Relaxed structures: In4Cd3

Hydrostatic pressure was applied to In4Cd3. The atoms and the lattice relaxed at each pressure.

In4Cd3 (R-3m), unstable to distortion according to a learned potential, relaxed in r2SCAN (VASP) (doubtful: the k-mesh, or the interpolation on it, may be too coarse):
{"group": "R-3m", "cell": {"a": 5.047, "c": 24.074}, "sites": [["Cd", "3a", 0, 0, 0], ["Cd", "6c", 0, 0, 0.1473], ["In", "6c", 0, 0, 0.29], ["In", "6c", 0, 0, 0.4311]]}

In4Cd3 (R-3m), unstable to distortion according to a learned potential, relaxed in PBEsol (GPAW) (doubtful: it relaxed to a cell whose proportions differ from the given one's by over 8%):
{"group": "R-3m", "cell": {"a": 5.093, "c": 22.4}, "sites": [["Cd", "3a", 0, 0, 0], ["Cd", "6c", 0, 0, 0.1452], ["In", "6c", 0, 0, 0.2878], ["In", "6c", 0, 0, 0.4307]]}

In4Cd3 (R-3m), unstable to distortion according to a learned potential, relaxed in LDA (SIESTA) (doubtful: it relaxed to a cell whose proportions differ from the given one's by over 8%):
{"group": "R-3m", "cell": {"a": 5.045, "c": 22.044}, "sites": [["Cd", "3a", 0, 0, 0], ["Cd", "6c", 0, 0, 0.1436], ["In", "6c", 0, 0, 0.2866], ["In", "6c", 0, 0, 0.4307]]}

In4Cd3 (R-3m), at 1.5 GPa, relaxed in r2SCAN (VASP) (doubtful: the k-mesh, or the interpolation on it, may be too coarse):
{"group": "R-3m", "cell": {"a": 5.078, "c": 22.891}, "sites": [["Cd", "3a", 0, 0, 0], ["Cd", "6c", 0, 0, 0.1462], ["In", "6c", 0, 0, 0.2889], ["In", "6c", 0, 0, 0.4307]]}

In4Cd3 (R-3m), at 1.5 GPa, relaxed in PBEsol (GPAW) (doubtful: the k-mesh, or the interpolation on it, may be too coarse):
{"group": "R-3m", "cell": {"a": 5.053, "c": 22.094}, "sites": [["Cd", "3a", 0, 0, 0], ["Cd", "6c", 0, 0, 0.1444], ["In", "6c", 0, 0, 0.2871], ["In", "6c", 0, 0, 0.4305]]}

In4Cd3 (R-3m), at 1.5 GPa, relaxed in LDA (SIESTA) (doubtful: the k-mesh, or the interpolation on it, may be too coarse):
{"group": "R-3m", "cell": {"a": 5.003, "c": 21.867}, "sites": [["Cd", "3a", 0, 0, 0], ["Cd", "6c", 0, 0, 0.1439], ["In", "6c", 0, 0, 0.2868], ["In", "6c", 0, 0, 0.4306]]}

In4Cd3 (R-3m), at 3 GPa, relaxed in r2SCAN (VASP) (doubtful: the k-mesh, or the interpolation on it, may be too coarse):
{"group": "R-3m", "cell": {"a": 5.074, "c": 22.239}, "sites": [["Cd", "3a", 0, 0, 0], ["Cd", "6c", 0, 0, 0.1443], ["In", "6c", 0, 0, 0.287], ["In", "6c", 0, 0, 0.4303]]}

In4Cd3 (R-3m), at 3 GPa, relaxed in PBEsol (GPAW) (doubtful: the k-mesh, or the interpolation on it, may be too coarse):
{"group": "R-3m", "cell": {"a": 5.017, "c": 21.846}, "sites": [["Cd", "3a", 0, 0, 0], ["Cd", "6c", 0, 0, 0.144], ["In", "6c", 0, 0, 0.2867], ["In", "6c", 0, 0, 0.4303]]}

In4Cd3 (R-3m), at 3 GPa, relaxed in LDA (SIESTA) (doubtful: the k-mesh, or the interpolation on it, may be too coarse):
{"group": "R-3m", "cell": {"a": 4.977, "c": 21.583}, "sites": [["Cd", "3a", 0, 0, 0], ["Cd", "6c", 0, 0, 0.1431], ["In", "6c", 0, 0, 0.286], ["In", "6c", 0, 0, 0.4303]]}

In4Cd3 (R-3m), at 4.5 GPa, relaxed in r2SCAN (VASP) (doubtful):
{"group": "R-3m", "cell": {"a": 5.043, "c": 21.966}, "sites": [["Cd", "3a", 0, 0, 0], ["Cd", "6c", 0, 0, 0.1437], ["In", "6c", 0, 0, 0.2864], ["In", "6c", 0, 0, 0.43]]}

In4Cd3 (R-3m), at 4.5 GPa, relaxed in PBEsol (GPAW) (doubtful: the k-mesh, or the interpolation on it, may be too coarse):
{"group": "R-3m", "cell": {"a": 4.985, "c": 21.64}, "sites": [["Cd", "3a", 0, 0, 0], ["Cd", "6c", 0, 0, 0.1437], ["In", "6c", 0, 0, 0.2863], ["In", "6c", 0, 0, 0.4301]]}

In4Cd3 (R-3m), at 4.5 GPa, relaxed in LDA (SIESTA) (doubtful: the k-mesh, or the interpolation on it, may be too coarse):
{"group": "R-3m", "cell": {"a": 4.94, "c": 21.471}, "sites": [["Cd", "3a", 0, 0, 0], ["Cd", "6c", 0, 0, 0.1434], ["In", "6c", 0, 0, 0.2861], ["In", "6c", 0, 0, 0.4303]]}
